In4AlGaAs2Sb4 (Cm)

In4AlGaAs2Sb4 was derived from In2AlAsSb2 (Imm2; itself made from InSb by substitution) by replacing 50% of the Al by Ga in an ordered pattern.

PBEsol: plane-wave DFT (VASP), gave the structure
PET-OMat-S: machine-learned potential, relaxed for itself

Computing times, on virtual CPUs of a shared server
Method | k-points | One run
PBEsol (VASP) | 3×4×4 | 4.7 min on 2 CPUs
PET-OMat-S | n/a | under 1 s on 1 CPU
One run is the wall time to compute the 12-atom cell from scratch, at fixed geometry with those k-points, plus any analysis of its bands, orbitals and charges, which differs between methods.

The crystal is monoclinic (Cm). Its primitive cell in POSCAR format:
In4AlGaAs2Sb4
1.0
4.395 0 -6.2438
4.3932 0 6.2425
2.1966 -6.6415 3.1212
Ga Al As In Sb
1 1 2 4 4
Direct
0.0083 0.9917 0
0.5119 0.4882 0
0.8639 0.6382 0
0.3617 0.1361 0
0.4934 0.1615 0.6879
0.9948 0.6627 0.6877
0.9948 0.3504 0.3123
0.4934 0.8494 0.3121
0.3825 0.7769 0.6813
0.8814 0.2778 0.6809
0.3825 0.4582 0.3187
0.8814 0.9588 0.3191

Al has 2 As at 2.54 and 2 Sb at 2.66 Å; In has 1 As at 2.64 and 3 Sb at 2.79 to 2.82 Å; Ga has 2 As at 2.55 and 2 Sb at 2.64 Å.

Property | PBEsol | PET-OMat-S
Formation energy (eV/atom) | −0.116 | −0.154
Volume per atom (Å³) | 30.37 | 31.83
Bulk modulus (GPa) | n/a | 43

It has no band gap in PBEsol.

At 0 K, PET-OMat-S finds no imaginary vibration at the zone centre.